Relaxed structures: C10H10Fe

Hydrostatic pressure was applied to C10H10Fe. The atoms and the lattice relaxed at each pressure.

C10H10Fe (P21/c), relaxed in r2SCAN+D3(BJ):
{"group": "P2_1/c", "cell": {"a": 5.675, "b": 8.014, "c": 9.941, "beta": 124.77}, "sites": [["C", "4e", 0.0398, 0.6728, 0.6613], ["C", "4e", 0.0654, 0.7494, 0.5406], ["C", "4e", 0.2594, 0.5497, 0.7443], ["C", "4e", 0.301, 0.6733, 0.5492], ["C", "4e", 0.4204, 0.5496, 0.6748], ["Fe", "2a", 0, 0, 0], ["H", "4e", 0.0756, 0.1563, 0.5457], ["H", "4e", 0.1203, 0.2004, 0.8158], ["H", "4e", 0.2932, 0.032, 0.3401], ["H", "4e", 0.3703, 0.7008, 0.4707], ["H", "4e", 0.4044, 0.5334, 0.2916]]}

C10H10Fe (P21/c), relaxed in rVV10:
{"group": "P2_1/c", "cell": {"a": 5.651, "b": 8.018, "c": 9.907, "beta": 124.72}, "sites": [["C", "4e", 0.0434, 0.6753, 0.6644], ["C", "4e", 0.0701, 0.748, 0.0427], ["C", "4e", 0.2643, 0.5509, 0.748], ["C", "4e", 0.3076, 0.6748, 0.5512], ["C", "4e", 0.4271, 0.5503, 0.6778], ["Fe", "2a", 0, 0, 0], ["H", "4e", 0.0708, 0.1521, 0.5437], ["H", "4e", 0.1173, 0.2044, 0.8119], ["H", "4e", 0.2987, 0.0309, 0.3451], ["H", "4e", 0.3788, 0.7024, 0.4724], ["H", "4e", 0.3958, 0.5333, 0.2881]]}

C10H10Fe (P21/c), relaxed in HSE06+D3(BJ):
{"group": "P2_1/c", "cell": {"a": 5.724, "b": 8.077, "c": 9.984, "beta": 124.63}, "sites": [["C", "4e", 0.0157, 0.7476, 0.5415], ["C", "4e", 0.0693, 0.0503, 0.8254], ["C", "4e", 0.1992, 0.1723, 0.9496], ["C", "4e", 0.2259, 0.5504, 0.7429], ["C", "4e", 0.2786, 0.6721, 0.6605], ["Fe", "2a", 0, 0, 0], ["H", "4e", 0.0156, 0.1589, 0.5444], ["H", "4e", 0.1758, 0.5323, 0.2916], ["H", "4e", 0.3816, 0.0308, 0.3376], ["H", "4e", 0.4229, 0.1994, 0.0274], ["H", "4e", 0.4817, 0.6995, 0.6824]]}

C10H10Fe (P21/c), at 1 GPa, relaxed in r2SCAN+D3(BJ):
{"group": "P2_1/c", "cell": {"a": 5.526, "b": 7.863, "c": 9.637, "beta": 124.21}, "sites": [["C", "4e", 0.0386, 0.6741, 0.6666], ["C", "4e", 0.0667, 0.7466, 0.0432], ["C", "4e", 0.262, 0.5485, 0.7505], ["C", "4e", 0.3078, 0.6763, 0.5511], ["C", "4e", 0.4278, 0.5494, 0.6788], ["Fe", "2a", 0, 0, 0], ["H", "4e", 0.0765, 0.15, 0.5443], ["H", "4e", 0.1246, 0.2019, 0.8088], ["H", "4e", 0.2952, 0.0352, 0.3484], ["H", "4e", 0.3803, 0.705, 0.4707], ["H", "4e", 0.3936, 0.5351, 0.288]]}

C10H10Fe (P21/c), at 1 GPa, relaxed in rVV10:
{"group": "P2_1/c", "cell": {"a": 5.523, "b": 7.906, "c": 9.651, "beta": 124.33}, "sites": [["C", "4e", 0.0429, 0.6767, 0.6685], ["C", "4e", 0.0718, 0.7451, 0.0444], ["C", "4e", 0.2671, 0.5503, 0.7534], ["C", "4e", 0.3142, 0.6765, 0.5527], ["C", "4e", 0.4343, 0.5499, 0.6815], ["Fe", "2a", 0, 0, 0], ["H", "4e", 0.071, 0.1477, 0.5436], ["H", "4e", 0.1207, 0.2064, 0.8067], ["H", "4e", 0.3008, 0.0326, 0.3525], ["H", "4e", 0.3858, 0.5349, 0.2844], ["H", "4e", 0.3883, 0.7045, 0.4725]]}

C10H10Fe (P21/c), at 1 GPa, relaxed in HSE06+D3(BJ):
{"group": "P2_1/c", "cell": {"a": 5.563, "b": 7.874, "c": 9.711, "beta": 124.55}, "sites": [["C", "4e", 0.0412, 0.6746, 0.6659], ["C", "4e", 0.0684, 0.7469, 0.0439], ["C", "4e", 0.2629, 0.5497, 0.7495], ["C", "4e", 0.3071, 0.6764, 0.5522], ["C", "4e", 0.4267, 0.5505, 0.6789], ["Fe", "2a", 0, 0, 0], ["H", "4e", 0.0746, 0.1507, 0.5435], ["H", "4e", 0.1218, 0.2022, 0.8105], ["H", "4e", 0.2964, 0.0339, 0.3466], ["H", "4e", 0.3782, 0.7048, 0.4722], ["H", "4e", 0.3958, 0.5341, 0.2877]]}

C10H10Fe (P21/c), at 2 GPa, relaxed in r2SCAN+D3(BJ):
{"group": "P2_1/c", "cell": {"a": 5.429, "b": 7.765, "c": 9.443, "beta": 123.85}, "sites": [["C", "4e", 0.0385, 0.6762, 0.6692], ["C", "4e", 0.069, 0.744, 0.0439], ["C", "4e", 0.2637, 0.5486, 0.7544], ["C", "4e", 0.3137, 0.6772, 0.5519], ["C", "4e", 0.4331, 0.5488, 0.6814], ["Fe", "2a", 0, 0, 0], ["H", "4e", 0.0747, 0.1459, 0.5448], ["H", "4e", 0.1268, 0.2053, 0.8053], ["H", "4e", 0.2958, 0.0355, 0.3541], ["H", "4e", 0.3863, 0.5371, 0.285], ["H", "4e", 0.3891, 0.7056, 0.4705]]}

C10H10Fe (P21/c), at 2 GPa, relaxed in rVV10:
{"group": "P2_1/c", "cell": {"a": 5.439, "b": 7.793, "c": 9.484, "beta": 123.83}, "sites": [["C", "4e", 0.0407, 0.6787, 0.6703], ["C", "4e", 0.0719, 0.7419, 0.0447], ["C", "4e", 0.2667, 0.5506, 0.7561], ["C", "4e", 0.3175, 0.6786, 0.553], ["C", "4e", 0.4372, 0.5502, 0.6831], ["Fe", "2a", 0, 0, 0], ["H", "4e", 0.0716, 0.1431, 0.5441], ["H", "4e", 0.1248, 0.209, 0.804], ["H", "4e", 0.2995, 0.0331, 0.3566], ["H", "4e", 0.3811, 0.5359, 0.2828], ["H", "4e", 0.3942, 0.7068, 0.4718]]}

C10H10Fe (P21/c), at 2 GPa, relaxed in HSE06+D3(BJ):
{"group": "P2_1/c", "cell": {"a": 5.454, "b": 7.771, "c": 9.5, "beta": 124.1}, "sites": [["C", "4e", 0.0401, 0.6764, 0.6688], ["C", "4e", 0.0697, 0.7442, 0.0447], ["C", "4e", 0.2642, 0.5496, 0.7534], ["C", "4e", 0.3126, 0.6777, 0.5529], ["C", "4e", 0.4321, 0.5501, 0.6815], ["Fe", "2a", 0, 0, 0], ["H", "4e", 0.0744, 0.1466, 0.544], ["H", "4e", 0.1255, 0.2048, 0.8067], ["H", "4e", 0.2968, 0.0348, 0.3524], ["H", "4e", 0.3864, 0.7061, 0.4717], ["H", "4e", 0.3882, 0.5358, 0.2849]]}

C10H10Fe (P21/c), at 3 GPa, relaxed in r2SCAN+D3(BJ):
{"group": "P2_1/c", "cell": {"a": 5.359, "b": 7.69, "c": 9.292, "beta": 123.47}, "sites": [["C", "4e", 0.0368, 0.6771, 0.6714], ["C", "4e", 0.0692, 0.742, 0.0447], ["C", "4e", 0.2634, 0.5482, 0.7573], ["C", "4e", 0.3167, 0.6784, 0.5526], ["C", "4e", 0.4358, 0.5486, 0.6834], ["Fe", "2a", 0, 0, 0], ["H", "4e", 0.0751, 0.1428, 0.5446], ["H", "4e", 0.1302, 0.2064, 0.8023], ["H", "4e", 0.2947, 0.0365, 0.3582], ["H", "4e", 0.3821, 0.5382, 0.2831], ["H", "4e", 0.3945, 0.7071, 0.4705]]}

C10H10Fe (P21/c), at 3 GPa, relaxed in rVV10:
{"group": "P2_1/c", "cell": {"a": 5.373, "b": 7.719, "c": 9.351, "beta": 123.49}, "sites": [["C", "4e", 0.0397, 0.679, 0.6727], ["C", "4e", 0.0721, 0.7401, 0.0459], ["C", "4e", 0.2671, 0.5497, 0.7586], ["C", "4e", 0.3204, 0.68, 0.5537], ["C", "4e", 0.44, 0.5499, 0.6846], ["Fe", "2a", 0, 0, 0], ["H", "4e", 0.0723, 0.1402, 0.5432], ["H", "4e", 0.1271, 0.2094, 0.8006], ["H", "4e", 0.2994, 0.035, 0.3599], ["H", "4e", 0.377, 0.5368, 0.2818], ["H", "4e", 0.3987, 0.7087, 0.4718]]}

C10H10Fe (P21/c), at 3 GPa, relaxed in HSE06+D3(BJ):
{"group": "P2_1/c", "cell": {"a": 5.372, "b": 7.692, "c": 9.335, "beta": 123.72}, "sites": [["C", "4e", 0.0392, 0.6776, 0.6711], ["C", "4e", 0.0708, 0.7422, 0.0454], ["C", "4e", 0.2648, 0.5494, 0.7566], ["C", "4e", 0.3167, 0.6787, 0.5535], ["C", "4e", 0.4359, 0.5497, 0.6835], ["Fe", "2a", 0, 0, 0], ["H", "4e", 0.074, 0.1434, 0.5441], ["H", "4e", 0.1282, 0.2067, 0.8035], ["H", "4e", 0.2965, 0.0355, 0.3569], ["H", "4e", 0.3827, 0.5372, 0.2828], ["H", "4e", 0.393, 0.7071, 0.4714]]}

C10H10Fe (P21/c), at 4 GPa, relaxed in r2SCAN+D3(BJ):
{"group": "P2_1/c", "cell": {"a": 5.298, "b": 7.617, "c": 9.201, "beta": 123.25}, "sites": [["C", "4e", 0.0366, 0.6783, 0.6728], ["C", "4e", 0.0697, 0.74, 0.045], ["C", "4e", 0.2648, 0.5482, 0.7589], ["C", "4e", 0.3196, 0.6797, 0.5527], ["C", "4e", 0.4391, 0.5486, 0.6842], ["Fe", "2a", 0, 0, 0], ["H", "4e", 0.0759, 0.1399, 0.5448], ["H", "4e", 0.1314, 0.2081, 0.8001], ["H", "4e", 0.2962, 0.0371, 0.3608], ["H", "4e", 0.3773, 0.5389, 0.2825], ["H", "4e", 0.3988, 0.7085, 0.47]]}

C10H10Fe (P21/c), at 4 GPa, relaxed in rVV10:
{"group": "P2_1/c", "cell": {"a": 5.318, "b": 7.654, "c": 9.256, "beta": 123.26}, "sites": [["C", "4e", 0.0392, 0.6803, 0.6739], ["C", "4e", 0.0725, 0.7383, 0.0459], ["C", "4e", 0.2679, 0.5499, 0.7603], ["C", "4e", 0.3228, 0.681, 0.5537], ["C", "4e", 0.4426, 0.5499, 0.6855], ["Fe", "2a", 0, 0, 0], ["H", "4e", 0.0729, 0.1377, 0.5438], ["H", "4e", 0.1287, 0.2112, 0.7988], ["H", "4e", 0.3, 0.0352, 0.3626], ["H", "4e", 0.3731, 0.5376, 0.281], ["H", "4e", 0.4026, 0.7096, 0.4711]]}

C10H10Fe (P21/c), at 4 GPa, relaxed in HSE06+D3(BJ):
{"group": "P2_1/c", "cell": {"a": 5.307, "b": 7.619, "c": 9.222, "beta": 123.45}, "sites": [["C", "4e", 0.0385, 0.6787, 0.6727], ["C", "4e", 0.0713, 0.7402, 0.0458], ["C", "4e", 0.2658, 0.5492, 0.7586], ["C", "4e", 0.3198, 0.6798, 0.5538], ["C", "4e", 0.4391, 0.5496, 0.6847], ["Fe", "2a", 0, 0, 0], ["H", "4e", 0.0744, 0.1405, 0.5443], ["H", "4e", 0.1301, 0.2083, 0.8011], ["H", "4e", 0.297, 0.0363, 0.36], ["H", "4e", 0.3778, 0.5382, 0.2818], ["H", "4e", 0.3979, 0.7083, 0.471]]}
